Relaxed structures: Ba3SrCo4O12

The amount of Fe in Ba3SrCo4O12 was varied, by putting it in place of one Co atom (site 1 of 4) in cells of 40 and 20 atoms. In each cell the atoms and the lattice relaxed.

Fe substituting for Co (site 1 of 4) in Ba3SrCo4O12 (Pm), 12.5% Fe, spin-polarized, relaxed in PBEsol:
40
Lattice="-4.7588 5.5341 -0.0579 -4.7132 -5.573 -0.0593 -4.6258 -0.0202 9.5051" pbc="T T T"
O -8.012 -1.29 0.565
O -3.277 -1.265 0.624
O -8.022 1.224 0.565
O -3.287 1.237 0.625
O -5.642 -0.023 1.345
O -0.92 -0.004 1.413
Ba -5.887 -2.807 1.508
Ba -5.91 2.758 1.509
Ba -8.274 -0.034 3.089
Ba -3.538 -0.015 3.167
O -8.481 -2.812 3.274
O -8.504 2.741 3.275
O -6.11 -4.047 4.007
O -6.118 -1.559 4.006
O -6.131 1.507 4.007
O -6.143 3.996 4.008
Co -7.3 -2.806 4.725
Co -7.323 2.745 4.726
Co -4.939 -2.798 4.758
Co -4.962 2.757 4.758
O -8.492 -4.044 5.453
O -8.501 -1.581 5.452
O -8.514 1.509 5.453
O -8.525 3.973 5.454
O -6.16 -2.804 6.184
Ba -10.622 -0.044 6.233
O -6.183 2.752 6.185
Ba -5.889 -0.025 6.295
Sr -8.235 -2.836 7.84
Sr -8.258 2.766 7.841
O -12.63 -0.053 7.946
O -7.891 -0.033 8.01
O -10.222 -1.299 8.685
O -5.497 -1.286 8.745
O -10.232 1.213 8.686
O -5.507 1.239 8.745
Co -13.833 -0.058 9.361
Co -11.451 -0.048 9.386
Fe -9.094 -0.039 9.417
Co -6.695 -0.029 9.446

Fe substituting for Co (site 1 of 4) in Ba3SrCo4O12 (Pm), 25% Fe, spin-polarized, relaxed in PBEsol:
20
Lattice="4.7484 0.0195 0.0588 -0.0228 5.5544 0.0007 0.1111 -0.0008 9.566" pbc="T T T"
O 1.459 1.261 0.685
O 1.446 4.305 0.686
O 3.852 0.016 1.463
Ba 3.572 2.792 1.624
Ba 1.205 0.005 3.219
O 0.96 2.781 3.393
O 3.338 1.548 4.126
O 3.328 4.032 4.127
Co 2.143 2.785 4.843
Co 4.511 2.795 4.877
O 0.948 1.55 5.571
O 0.938 4.011 5.572
O 3.285 2.79 6.302
Ba 3.593 0.014 6.414
Sr 1.217 2.781 7.954
O 1.59 0.005 8.124
O 4 1.27 8.867
O 3.987 4.315 8.867
Fe 0.396 0 9.538
Co 2.78 0.01 9.566
